Tetragonal KSr4Co10As10 from first principles

The starting structure is that of NaSr4Fe10As10 (I4/m), with Fe replaced by Co, and Na replaced by K.

Method
VASP relaxed the atoms and the lattice in PBE, with PBE PAW potentials (K_sv, Co, As, Sr_sv), a 520 eV cutoff, Gaussian smearing of 0.1 eV and 4×4×4 k-points along the computed cell's own vectors. The spins are collinear and spin–orbit coupling is left out, so no moment has an orbital part. An atom's moment is the part within a sphere round it, so the atoms' moments needn't add up to the cell's. In a test, a search of spin orders like the one below ended with antiparallel spins for three in four known antiferromagnets, and with parallel ones for seven in eight ferromagnets.

Computing times, on virtual CPUs of a shared Intel Xeon server
Method | k-points | Work | Runs | Total CPU time
PBE (VASP) | 4×4×4 | 1 cell of 25 atoms, relaxed | 6 | 7.1 h
A total includes any relaxation, mostly from another method's geometry, and further runs for band edges, spin states, other properties or references, whose cells and meshes can differ.

The PBE formation energy is against the pure elements, each relaxed by the same method, and has no fitted corrections. In a test on known compounds, such values lay typically 0.05 eV per atom from measured enthalpies, and over 0.18 in one case of ten. It doesn't show whether the crystal is stable against other compounds.

Structure
The crystal is tetragonal (I4/m). Its 25-atom cell in POSCAR format:
KSr4Co10As10
1.0
-4.406 4.406 5.9926
4.406 -4.406 5.9926
4.406 4.406 -5.9926
K Co As Sr
1 10 10 4
Direct
0 0 0
0.1514 0.4508 0.0996
0.5492 0.6488 0.7006
0.9482 0.8486 0.2994
0.3512 0.0518 0.9004
0.75 0.25 0.5
0.4508 0.3512 0.2994
0.8486 0.5492 0.9004
0.25 0.75 0.5
0.6488 0.9482 0.0996
0.0518 0.1514 0.7006
0.2476 0.4481 0.4003
0.6442 0.6442 0
0.0478 0.8473 0.5997
0.4481 0.0478 0.2005
0.8473 0.2476 0.7995
0.3558 0.3558 0
0.7524 0.5519 0.5997
0.1527 0.7524 0.2005
0.5519 0.9522 0.7995
0.9522 0.1527 0.4003
0.3957 0.1976 0.5933
0.8024 0.3957 0.198
0.1976 0.6043 0.802
0.6043 0.8024 0.4067

Spin moments in μB, in the same order of atoms:
PBE: 0.00 0.44 0.44 0.44 0.44 0.42 0.44 0.44 0.42 0.44 0.44 0.00 0.00 0.00 0.00 0.00 0.00 0.00 0.00 0.00 0.00 0.01 0.01 0.01 0.01

Results
Property | Method and value
Net spin moment of the 25-atom cell | PBE gives 4.39 μB
Formation energy | PBE gives −0.560 eV/atom
Volume | PBE gives 18.61 Å³ per atom

In PBE the state given has parallel spins, and no gap or one of under 0.1 eV. Its spins started with sizes of 2.5 μB on Co. The crystal was first relaxed from a start with parallel spins, and two other patterns of signs were then tried at that geometry. The first state is the one given. The nearest other had no atom with a moment of 0.1 μB or more, with a net moment of 0.00 μB for this cell, and lay 26 meV per atom of Co above it. An order that wasn't tried may lie lower. The relaxation kept the symmetry of the atoms and their starting spins. Any distortions of under 0.02 Å were then averaged out.